Orthorhombic CoPtNi2 from first principles

This crystal was modelled from FePtNi2 (Cmmm; itself made from NiFe by substitution) by replacing Fe by Co.

Method
The geometry is from PBEsol (VASP, 500 eV cutoff) under symmetry constraints. Single-point runs followed with r2SCAN (our DFT code). Values from the machine-learned potential PET-OMat-S follow a separate relaxation.

Computing times, on virtual CPUs of a shared Intel Xeon (Granite Rapids) server
Method | k-points | One run
PBEsol (VASP) | 8×8×13 | not given
r2SCAN (our DFT code) | 8×8×13 | 2.6 min on 1 CPU
PET-OMat-S | n/a | under 1 s on 1 CPU
One run is the wall time to compute the 4-atom cell from scratch, at fixed geometry with those k-points, plus any analysis of its bands, orbitals and charges, which differs between methods.

The density of states is a broadened average over interpolated bands, and can be 20% or more from the value at the Fermi level itself. The Fermi velocity is from interpolated bands, which at times puts it 10 to 20% too low. Bulk CoPtNi2 was computed with parallel spins. At its relaxed geometry under PBEsol, the lower of two antiparallel starts ends about 40 meV per magnetic atom higher, and no other order was tried.

Structure
data_CoPtNi2
_symmetry_space_group_name_H-M 'Cmmm'
_symmetry_Int_Tables_number 65
_cell_length_a 5.088
_cell_length_b 7.128
_cell_length_c 2.597
_cell_angle_alpha 90
_cell_angle_beta 90
_cell_angle_gamma 90
loop_
_atom_site_label
_atom_site_fract_x
_atom_site_fract_y
_atom_site_fract_z
Co1 0 0.5 0
Ni1 0.25 0.25 0.5
Pt1 0 0 0

Properties
Property | PBEsol | PET-OMat-S | r2SCAN
Formation energy (eV/atom) | −0.018 | −0.027 | n/a
Spin moment per atom (μB) | 0.84 | n/a | 0.94
Volume per atom (Å³) | 11.77 | 12.23 | n/a
Bulk modulus (GPa) | n/a | 199 | n/a
Density of states at E_F (states/eV per atom) | 1.39 | n/a | 0.82
Mean Fermi velocity (10⁵ m/s) | 2.5 | n/a | 3.4

It has no band gap in PBEsol, and the states at the Fermi level are mainly Ni d and Co d.

Stability
At 0 K, PET-OMat-S finds no imaginary vibration in a supercell of 64 atoms.